Relaxed structures: Ag2S

A uniaxial stress strained Ag2S along [100]. Positive strain is tensile. The atoms and the rest of the lattice relaxed, so that the only stress is the imposed one.

Ag2S (Cmcm), -3% uniaxial strain along [100], relaxed in PBEsol (VASP):
{"group": "Cmcm", "cell": {"a": 4.512, "b": 7.195, "c": 7.379}, "sites": [["Ag", "4b", 0, 0.5, 0], ["Ag", "4c", 0, 0.0705, 0.75], ["S", "4c", 0, 0.2905, 0.25]]}

Ag2S (Cmcm), -1.5% uniaxial strain along [100], relaxed in PBEsol (VASP):
{"group": "Cmcm", "cell": {"a": 4.581, "b": 7.062, "c": 7.284}, "sites": [["Ag", "4b", 0, 0.5, 0], ["Ag", "4c", 0, 0.0896, 0.25], ["S", "4c", 0, 0.2816, 0.75]]}

Ag2S (Cmcm), +1.5% uniaxial strain along [100], relaxed in PBEsol (VASP):
{"group": "Cmcm", "cell": {"a": 4.721, "b": 6.845, "c": 7.131}, "sites": [["Ag", "4b", 0, 0.5, 0], ["Ag", "4c", 0, 0.1194, 0.25], ["S", "4c", 0, 0.2669, 0.75]]}

Ag2S (Cmcm), +3% uniaxial strain along [100], relaxed in PBEsol (VASP):
{"group": "Cmcm", "cell": {"a": 4.791, "b": 6.779, "c": 7.066}, "sites": [["Ag", "4b", 0, 0.5, 0], ["Ag", "4c", 0, 0.128, 0.75], ["S", "4c", 0, 0.262, 0.25]]}

Ag2S (Cmcm), +3% uniaxial strain along [100], other dimensions held, relaxed in PBEsol (VASP):
{"group": "Cmcm", "cell": {"a": 4.791, "b": 6.938, "c": 7.198}, "sites": [["Ag", "4b", 0, 0.5, 0], ["Ag", "4c", 0, 0.1129, 0.25], ["S", "4c", 0, 0.2744, 0.75]]}
